CdZnGe2Bi4 (I-4)

This crystal was built from CdZnGe2As4 (I-4) by replacing As by Bi.

The geometry is from r2SCAN (our DFT code, 500 eV cutoff) under symmetry constraints. Values from PBEsol (our DFT code), the machine-learned potential PET-OMat-S and optPBE-vdW (VASP) follow a separate relaxation.

Computing times, on virtual CPUs of a shared AMD EPYC server
Method | k-points | One run
r2SCAN (our DFT code) | 9×9×9 | 2.9 min on 2 CPUs
PBEsol (our DFT code) | 9×9×9 | 2.6 min on 1 CPU
optPBE-vdW (VASP) | 9×9×9 | not given
r2SCAN+SOC (our DFT code) | 9×9×9 | 2 min on 6 CPUs
HSE06 (our DFT code) | 9×9×9 | 1.9 min on 16 CPUs
PET-OMat-S | n/a | under 1 s on 1 CPU
One run is the wall time to compute the 8-atom cell from scratch, at fixed geometry with those k-points, plus any analysis of its bands, orbitals and charges, which differs between methods.

optPBE-vdW is a nonlocal van der Waals functional whose exchange was fitted to molecular dimers. The density of states is a broadened average over interpolated bands, and can be 20% or more from the value at the Fermi level itself.

Property | r2SCAN | PBEsol | PET-OMat-S | optPBE-vdW
Formation energy (eV/atom) | 0.136 | 0.187 | 0.163 | 0.140
Volume per atom (Å³) | 33.21 | 32.67 | 34.91 | 34.98
Bulk modulus (GPa) | n/a | n/a | 35 | n/a
Density of states at E_F (states/eV per atom) | 0.09 | 0.14 | n/a | 0.16
Shear modulus (GPa) | n/a | n/a | 12 | n/a
Debye temperature from elasticity (K) | n/a | n/a | 134 | n/a
Highest phonon at Γ (cm⁻¹) | 187 | 185 | 178 | n/a

It has no band gap in r2SCAN.

At 0 K, r2SCAN finds no imaginary vibration at the zone centre, though PET-OMat-S finds a vibration that is very soft or unstable. In r2SCAN it is unstable against its elements.

The crystal is tetragonal (I-4). Its primitive cell in POSCAR format:
CdZnGe2Bi4
1.0
-3.2347 3.2347 6.3487
3.2347 -3.2347 6.3487
3.2347 3.2347 -6.3487
Zn Ge Bi Cd
1 2 4 1
Direct
0.25 0.75 0.5
0.5 0.5 0
0.75 0.25 0.5
0.3846 0.8688 0.9954
0.1312 0.1266 0.5157
0.8734 0.3891 0.0046
0.6109 0.6154 0.4843
0 0 0